Relaxed structures: ZrCu3

One point defect at a time was put into ZrCu3: Cu-on-Zr antisite (16-fold site); B interstitial. The perfect cell has 36 atoms. Its lattice was held, and the atoms relaxed.

ZrCu3 (C2/m), relaxed in r2SCAN:
{"group": "C2/m", "cell": {"a": 8.525, "b": 4.922, "c": 8.607, "beta": 109.28}, "sites": [["Cu", "2d", 0, 0.5, 0.5], ["Cu", "4i", 0.0838, 0.5, 0.249], ["Cu", "4i", 0.1669, 0.5, 0.001], ["Cu", "8j", 0.1674, 0.2488, 0.751], ["Zr", "2a", 0, 0, 0], ["Zr", "4i", 0.1379, 0, 0.4138]]}

ZrCu3 (C2/m), relaxed in PBEsol:
{"group": "C2/m", "cell": {"a": 8.473, "b": 4.892, "c": 8.551, "beta": 109.29}, "sites": [["Cu", "2d", 0, 0.5, 0.5], ["Cu", "4i", 0.084, 0.5, 0.2495], ["Cu", "4i", 0.167, 0.5, 0.0011], ["Cu", "8j", 0.1672, 0.2489, 0.7506], ["Zr", "2a", 0, 0, 0], ["Zr", "4i", 0.1382, 0, 0.4147]]}

ZrCu3 (C2/m), relaxed in r2SCAN+D3(BJ)-ATM:
{"group": "C2/m", "cell": {"a": 8.493, "b": 4.904, "c": 8.573, "beta": 109.28}, "sites": [["Cu", "2d", 0, 0.5, 0.5], ["Cu", "4i", 0.0839, 0.5, 0.249], ["Cu", "4i", 0.1669, 0.5, 0.001], ["Cu", "8j", 0.1674, 0.2488, 0.751], ["Zr", "2a", 0, 0, 0], ["Zr", "4i", 0.138, 0, 0.4141]]}

A neutral Cu-on-Zr antisite (16-fold site) in ZrCu3 (C2/m), 36-atom cell, relaxed in r2SCAN:
36
Lattice="-7.3831 -4.2626 0 7.3831 -4.2626 0 2.461 1.4209 8.1242" pbc="T T T"
Cu -2.453 -7.097 0.011
Zr 2.459 -4.274 0.024
Zr 7.372 -4.259 0.024
Cu -0.027 -2.857 0.013
Cu -4.912 -2.838 0.011
Cu 2.458 -1.423 0.012
Zr -2.458 -4.261 0.223
Cu -1.227 -6.378 2.037
Cu 1.259 -6.408 2.037
Cu -4.904 -4.268 2.048
Cu -0.014 -4.271 2.044
Cu 4.924 -4.231 2.037
Cu -3.676 -2.136 2.037
Cu -1.245 -2.139 2.044
Cu 1.201 -2.148 2.043
Cu 3.696 -2.113 2.048
Cu -2.455 -4.259 3.283
Zr 2.463 -4.256 3.506
Zr 0.007 -0.002 3.506
Cu 0.015 -5.693 4.054
Cu 4.921 -5.666 4.054
Cu 2.444 -1.431 4.059
Zr -4.758 -2.933 4.583
Zr -0.158 -2.933 4.599
Zr 4.925 -2.654 4.583
Cu -1.242 -4.969 6.127
Cu 1.239 -4.98 6.068
Cu 3.692 -4.963 6.078
Cu 6.151 -4.963 6.068
Cu -2.464 -2.853 6.127
Cu 2.453 -2.848 6.068
Cu 7.392 -2.846 6.078
Cu 1.221 -0.715 6.068
Cu 3.699 -0.706 6.136
Cu 2.458 -4.261 8.094
Cu 0 -0.004 8.094

A neutral Cu-on-Zr antisite (16-fold site) in ZrCu3 (C2/m), 36-atom cell, relaxed in PBEsol:
36
Lattice="-7.3375 -4.2363 0 7.3375 -4.2363 0 2.4458 1.4121 8.0715" pbc="T T T"
Cu -2.441 -7.054 0.01
Zr 2.444 -4.247 0.023
Zr 7.327 -4.233 0.023
Cu -4.883 -2.823 0.01
Cu -0.022 -2.837 0.011
Cu 2.445 -1.412 0.006
Zr -2.444 -4.235 0.217
Cu 1.246 -6.366 2.024
Cu -1.225 -6.339 2.027
Cu -4.872 -4.239 2.037
Cu -0.016 -4.241 2.032
Cu 4.893 -4.211 2.024
Cu -3.656 -2.128 2.027
Cu -1.235 -2.129 2.032
Cu 1.199 -2.132 2.029
Cu 3.676 -2.1 2.037
Cu -2.44 -4.233 3.294
Zr 2.448 -4.231 3.478
Zr 0.006 -0.001 3.478
Cu 0.009 -5.655 4.028
Cu 4.891 -5.638 4.028
Cu 2.435 -1.419 4.034
Zr -4.749 -2.904 4.56
Zr -0.137 -2.903 4.57
Zr 4.894 -2.661 4.56
Cu 1.232 -4.949 6.028
Cu 3.669 -4.932 6.037
Cu 6.113 -4.931 6.028
Cu 2.436 -2.831 6.029
Cu 7.347 -2.83 6.037
Cu 1.213 -0.711 6.029
Cu -1.233 -4.938 6.074
Cu -2.447 -2.835 6.074
Cu 3.677 -0.701 6.084
Cu 2.441 -4.234 8.044
Cu -0.001 -0.005 8.044

A neutral B interstitial in ZrCu3 (C2/m), 36-atom cell, relaxed in r2SCAN:
37
Lattice="-7.3831 -4.2626 0 7.3831 -4.2626 0 2.461 1.4209 8.1242" pbc="T T T"
Cu -2.414 -7.076 0.021
Cu -4.874 -2.815 0.021
Cu -4.827 -5.629 0.083
Cu -0.098 -2.898 0.06
Cu -1.132 -6.517 1.989
Cu 1.254 -6.352 2.001
Cu 3.635 -6.247 1.989
Cu 0.111 -4.264 2.012
Cu 4.97 -4.263 2.001
Cu -5.095 -4.218 2.003
Cu 3.643 -2.303 2.003
Cu 1.233 -2.13 2.028
Cu -1.176 -2.035 2.012
Zr -2.514 -4.293 2.589
Zr 2.457 -4.222 3.517
Zr 0.033 -0.024 3.517
Cu 0.015 -5.712 4.033
Cu 4.905 -5.656 4.033
Cu 2.583 -1.35 4.035
Zr -0.263 -2.994 4.582
Zr -4.752 -2.904 4.636
Zr 4.953 -2.663 4.636
B -2.6 -4.343 4.85
Cu 1.254 -5.002 6.038
Cu 6.139 -4.938 6.038
Cu 2.429 -2.846 6.025
Cu 1.211 -0.736 6.025
Cu 3.703 -4.916 6.075
Cu 7.439 -2.86 6.075
Cu -1.227 -5.033 6.207
Cu -2.511 -2.808 6.207
Cu 3.643 -0.739 6.35
Zr 0.039 -2.819 7.699
Cu 2.449 -4.25 8.081
Zr -4.925 -2.848 8.056
Zr 4.915 -2.841 8.056
Cu 0.004 -0.017 8.081

A neutral B interstitial in ZrCu3 (C2/m), 36-atom cell, relaxed in PBEsol:
37
Lattice="-7.3375 -4.2363 0 7.3375 -4.2363 0 2.4458 1.4121 8.0715" pbc="T T T"
Cu -2.401 -7.04 0.017
Cu 2.486 -7.032 0.017
Cu -4.805 -5.598 0.074
Cu -0.106 -2.885 0.06
Cu -1.13 -6.478 1.979
Cu 1.242 -6.318 1.999
Cu 3.608 -6.212 1.979
Cu -5.05 -4.193 1.99
Cu 0.123 -4.234 2.004
Cu 4.933 -4.238 1.999
Cu 3.627 -2.277 1.99
Cu 1.233 -2.112 2.028
Cu -1.159 -2.013 2.004
Zr -2.479 -4.256 2.557
Zr 2.445 -4.192 3.496
Zr 0.038 -0.023 3.496
Cu -0.007 -5.665 4.011
Cu 4.874 -5.646 4.011
Cu 2.607 -1.319 4.018
Zr -0.245 -2.965 4.552
Zr -4.746 -2.872 4.6
Zr 4.924 -2.674 4.6
B -2.6 -4.325 4.804
Cu 1.246 -4.969 5.999
Cu 3.68 -4.882 6.034
Cu 6.103 -4.909 5.999
Cu 2.409 -2.829 5.983
Cu 7.396 -2.844 6.034
Cu 1.2 -0.736 5.983
Cu -1.222 -5.004 6.152
Cu -2.499 -2.792 6.152
Cu 3.616 -0.736 6.309
Zr 0.025 -2.81 7.65
Cu 2.432 -4.223 8.031
Zr -4.892 -2.833 8.01
Zr 4.884 -2.82 8.01
Cu 0.005 -0.019 8.031

A neutral B interstitial in ZrCu3 (C2/m), 36-atom cell, relaxed in r2SCAN+D3(BJ)-ATM:
37
Lattice="-7.3554 -4.2467 0 7.3554 -4.2467 0 2.4518 1.4156 8.0923" pbc="T T T"
Cu -2.406 -7.052 0.021
Cu -4.858 -2.805 0.021
Cu -4.813 -5.61 0.08
Cu -0.097 -2.887 0.059
Cu -1.13 -6.493 1.981
Cu 1.247 -6.331 1.997
Cu 3.619 -6.225 1.981
Cu -5.072 -4.203 1.994
Cu 0.116 -4.246 2.004
Cu 4.948 -4.248 1.997
Cu 3.631 -2.291 1.994
Cu 1.23 -2.121 2.023
Cu -1.168 -2.023 2.004
Zr -2.498 -4.273 2.57
Zr 2.449 -4.207 3.503
Zr 0.033 -0.022 3.503
Cu 0.005 -5.685 4.019
Cu 4.887 -5.647 4.019
Cu 2.58 -1.342 4.021
Zr -0.251 -2.976 4.567
Zr -4.745 -2.889 4.618
Zr 4.933 -2.664 4.618
B -2.589 -4.326 4.822
Cu 1.25 -4.984 6.016
Cu 6.116 -4.919 6.016
Cu 2.419 -2.835 6.002
Cu 1.206 -0.734 6.002
Cu 3.689 -4.898 6.053
Cu 7.41 -2.85 6.053
Cu -1.222 -5.014 6.18
Cu -2.501 -2.798 6.18
Cu 3.629 -0.736 6.322
Zr 0.035 -2.811 7.675
Zr -4.905 -2.837 8.024
Zr 4.897 -2.829 8.024
Cu 2.439 -4.234 8.051
Cu 0.005 -0.018 8.051
